Relaxed structures: InPS4

In InPS4, every In atom was replaced by Y or Sb. Each began in the structure of InPS4, and the atoms and the lattice relaxed within its symmetry.

InPS4 (I-4), relaxed in AM05 (Quantum ESPRESSO):
{"group": "I-4", "cell": {"a": 5.785, "c": 9.022}, "sites": [["In", "2a", 0, 0, 0], ["P", "2c", 0, 0.5, 0.25], ["S", "8g", 0.1967, 0.7301, 0.3692]]}

InPS4 (I-4), relaxed in optB88-vdW (CP2K):
{"group": "I-4", "cell": {"a": 5.658, "c": 9.194}, "sites": [["In", "2a", 0, 0, 0], ["P", "2c", 0, 0.5, 0.25], ["S", "8g", 0.1911, 0.7438, 0.3689]]}

YPS4 (I-4), unstable to distortion according to a learned potential, relaxed in AM05 (Quantum ESPRESSO):
{"group": "I-4", "cell": {"a": 6.23, "c": 7.08}, "sites": [["P", "2c", 0, 0.5, 0.25], ["S", "8g", 0.1604, 0.7438, 0.3866], ["Y", "2a", 0, 0, 0]]}

YPS4 (I-4), unstable to distortion according to a learned potential, relaxed in r2SCAN (VASP):
{"group": "I-4", "cell": {"a": 6.295, "c": 7.274}, "sites": [["P", "2c", 0, 0.5, 0.25], ["S", "8g", 0.1609, 0.7341, 0.3862], ["Y", "2a", 0, 0, 0]]}

YPS4 (I-4), unstable to distortion according to a learned potential, relaxed in optB88-vdW (CP2K):
{"group": "I-4", "cell": {"a": 6.254, "c": 7.13}, "sites": [["P", "2c", 0, 0.5, 0.25], ["S", "8g", 0.1617, 0.744, 0.3853], ["Y", "2a", 0, 0, 0]]}

SbPS4 (I-4), unstable to distortion according to a learned potential, relaxed in AM05 (Quantum ESPRESSO):
{"group": "I-4", "cell": {"a": 6.237, "c": 7.577}, "sites": [["P", "2c", 0, 0.5, 0.25], ["S", "8g", 0.1616, 0.7353, 0.3864], ["Sb", "2a", 0, 0, 0]]}

SbPS4 (I-4), unstable to distortion according to a learned potential, relaxed in optB88-vdW (CP2K):
{"group": "I-4", "cell": {"a": 6.309, "c": 7.55}, "sites": [["P", "2c", 0, 0.5, 0.25], ["S", "8g", 0.1573, 0.736, 0.3878], ["Sb", "2a", 0, 0, 0]]}

YPS4 (I-4), held on the lattice of InPS4, relaxed in AM05 (Quantum ESPRESSO):
{"group": "I-4", "cell": {"a": 5.786, "c": 9.026}, "sites": [["P", "2c", 0, 0.5, 0.25], ["S", "8g", 0.1687, 0.7464, 0.3725], ["Y", "2a", 0, 0, 0]]}

YPS4 (I-4), held on the lattice of InPS4, relaxed in r2SCAN (VASP):
{"group": "I-4", "cell": {"a": 5.742, "c": 9.045}, "sites": [["P", "2c", 0, 0.5, 0.25], ["S", "8g", 0.1675, 0.7482, 0.3707], ["Y", "2a", 0, 0, 0]]}

YPS4 (I-4), held on the lattice of InPS4, relaxed in optB88-vdW (CP2K):
{"group": "I-4", "cell": {"a": 5.658, "c": 9.194}, "sites": [["P", "2c", 0, 0.5, 0.25], ["S", "8g", 0.1699, 0.7558, 0.3702], ["Y", "2a", 0, 0, 0]]}
